Tetragonal Sn5SSeTe3 from first principles

This crystal was modelled from Pb5SSeTe3 (I4mm; itself made from PbTe by substitution) by replacing Pb by Sn.

We optimised the atoms and lattice with plane-wave PBE in VASP, keeping the symmetry. We then ran the hybrid HSE06 (VASP) on the result. For comparison we relaxed it with the machine-learned potential PET-OMAD-S.

Computing times, on virtual CPUs of a shared server
Method | k-points | One run
PBE (VASP) | 5×5×5 | 3.7 min on 2 CPUs
HSE06 (VASP) | 3×3×3 | 12 min on 2 CPUs
PET-OMAD-S | n/a | under 1 s on 1 CPU
One run is the wall time to compute the 10-atom cell from scratch, at fixed geometry with those k-points, plus any analysis of its bands, orbitals and charges, which differs between methods.

A machine-learned potential finds that this structure, once disturbed, distorts and gains at least 15 meV per atom. Spin-orbit coupling is left out of the properties listed below, though the crystal holds Te. The formation energy's elemental references include the S8 molecule.

The crystal is tetragonal (I4mm). Its primitive cell in POSCAR format:
Sn5SSeTe3
1.0
0 3.1325 -3.1325
0 3.1325 3.1325
15.6796 0 -3.1325
S Se Te Sn
1 1 3 5
Direct
0.0011 0.9989 0.9978
0.4053 0.5947 0.1895
0.8057 0.1943 0.3887
0.2024 0.7976 0.5952
0.6009 0.3991 0.7982
0.9039 0.0961 0.1922
0.2995 0.7005 0.401
0.6983 0.3017 0.6034
0.0879 0.9121 0.8242
0.4951 0.5049 0.0099

Property | Method and value
Band gap (eV) | PBE gives 0.08, HSE06 gives 0.22
Formation energy (eV/atom) | PBE gives −0.308, PET-OMAD-S gives −0.328
Volume per atom (Å³) | PBE gives 30.77, PET-OMAD-S gives 28.68

At 0 K, PET-OMAD-S finds it unstable, with imaginary vibration at the zone centre (down to 86i cm⁻¹).